Relaxed structures: NaLiPd6

Biaxial strain was applied to NaLiPd6 in the (001) plane. Positive strain is tensile. Indices refer to the conventional cell of the ordered crystal (C2/m). On the tetragonal axes of the simpler crystal in which Li and Na aren't told apart, (001) is of the type {101}. The atoms and the rest of the lattice relaxed, so that the only stress is the imposed one.

NaLiPd6 (C2/m), relaxed in PBEsol (VASP):
{"group": "C2/m", "cell": {"a": 8.765, "b": 3.855, "c": 7.716, "beta": 116.01}, "sites": [["Li", "2a", 0, 0, 0], ["Na", "2c", 0, 0, 0.5], ["Pd", "4i", 0.0026, 0.5, 0.2393], ["Pd", "4i", 0.2481, 0, 0.368], ["Pd", "4i", 0.249, 0, 0.8795]]}

NaLiPd6 (C2/m), -2% biaxial strain in the (001) plane, relaxed in r2SCAN (VASP):
{"group": "C2/m", "cell": {"a": 8.689, "b": 3.807, "c": 7.947, "beta": 115.63}, "sites": [["Li", "2a", 0, 0, 0], ["Na", "2c", 0, 0, 0.5], ["Pd", "4i", 0.0007, 0.5, 0.2395], ["Pd", "4i", 0.248, 0, 0.3683], ["Pd", "4i", 0.2485, 0.5, 0.1196]]}

NaLiPd6 (C2/m), -2% biaxial strain in the (001) plane, relaxed in PBEsol (VASP):
{"group": "C2/m", "cell": {"a": 8.59, "b": 3.778, "c": 7.899, "beta": 115.82}, "sites": [["Li", "2a", 0, 0, 0], ["Na", "2c", 0, 0, 0.5], ["Pd", "4i", 0.0004, 0.5, 0.2397], ["Pd", "4i", 0.2475, 0, 0.3678], ["Pd", "4i", 0.2482, 0.5, 0.1194]]}

NaLiPd6 (C2/m), -1% biaxial strain in the (001) plane, relaxed in r2SCAN (VASP):
{"group": "C2/m", "cell": {"a": 8.777, "b": 3.846, "c": 7.857, "beta": 115.78}, "sites": [["Li", "2a", 0, 0, 0], ["Na", "2c", 0, 0, 0.5], ["Pd", "4i", 0.0018, 0.5, 0.2393], ["Pd", "4i", 0.2482, 0, 0.3683], ["Pd", "4i", 0.25, 0.5, 0.1202]]}

NaLiPd6 (C2/m), -1% biaxial strain in the (001) plane, relaxed in PBEsol (VASP):
{"group": "C2/m", "cell": {"a": 8.678, "b": 3.817, "c": 7.81, "beta": 115.97}, "sites": [["Li", "2a", 0, 0, 0], ["Na", "2c", 0, 0, 0.5], ["Pd", "4i", 0.0015, 0.5, 0.2397], ["Pd", "4i", 0.2478, 0, 0.368], ["Pd", "4i", 0.2496, 0.5, 0.12]]}

NaLiPd6 (C2/m), +1% biaxial strain in the (001) plane, relaxed in r2SCAN (VASP):
{"group": "C2/m", "cell": {"a": 8.955, "b": 3.923, "c": 7.666, "beta": 115.92}, "sites": [["Li", "2a", 0, 0, 0], ["Na", "2c", 0, 0, 0.5], ["Pd", "4i", 0.0038, 0.5, 0.2385], ["Pd", "4i", 0.2473, 0, 0.8789], ["Pd", "4i", 0.2486, 0, 0.3683]]}

NaLiPd6 (C2/m), +1% biaxial strain in the (001) plane, relaxed in PBEsol (VASP):
{"group": "C2/m", "cell": {"a": 8.853, "b": 3.894, "c": 7.618, "beta": 115.99}, "sites": [["Li", "2a", 0, 0, 0], ["Na", "2c", 0, 0, 0.5], ["Pd", "4i", 0.0036, 0.5, 0.2388], ["Pd", "4i", 0.2477, 0, 0.8791], ["Pd", "4i", 0.2483, 0, 0.368]]}

NaLiPd6 (C2/m), +2% biaxial strain in the (001) plane, relaxed in r2SCAN (VASP):
{"group": "C2/m", "cell": {"a": 9.045, "b": 3.962, "c": 7.567, "beta": 115.89}, "sites": [["Li", "2a", 0, 0, 0], ["Na", "2c", 0, 0, 0.5], ["Pd", "4i", 0.0047, 0.5, 0.2377], ["Pd", "4i", 0.2461, 0, 0.8786], ["Pd", "4i", 0.2487, 0, 0.3682]]}

NaLiPd6 (C2/m), +2% biaxial strain in the (001) plane, relaxed in PBEsol (VASP):
{"group": "C2/m", "cell": {"a": 8.941, "b": 3.932, "c": 7.518, "beta": 115.92}, "sites": [["Li", "2a", 0, 0, 0], ["Na", "2c", 0, 0, 0.5], ["Pd", "4i", 0.0046, 0.5, 0.238], ["Pd", "4i", 0.2465, 0, 0.8789], ["Pd", "4i", 0.2485, 0, 0.3679]]}

NaLiPd6 (C2/m), +2% biaxial strain in the (001) plane, other dimensions held, relaxed in r2SCAN (VASP):
{"group": "C2/m", "cell": {"a": 9.044, "b": 3.962, "c": 7.795, "beta": 116.34}, "sites": [["Li", "2a", 0, 0, 0], ["Na", "2c", 0, 0, 0.5], ["Pd", "4i", 0.0039, 0.5, 0.2388], ["Pd", "4i", 0.2479, 0, 0.3674], ["Pd", "4i", 0.2485, 0, 0.8797]]}

NaLiPd6 (C2/m), +2% biaxial strain in the (001) plane, other dimensions held, relaxed in PBEsol (VASP):
{"group": "C2/m", "cell": {"a": 8.941, "b": 3.932, "c": 7.746, "beta": 116.46}, "sites": [["Li", "2a", 0, 0, 0], ["Na", "2c", 0, 0, 0.5], ["Pd", "4i", 0.0037, 0.5, 0.2392], ["Pd", "4i", 0.2476, 0, 0.3671], ["Pd", "4i", 0.2488, 0, 0.88]]}
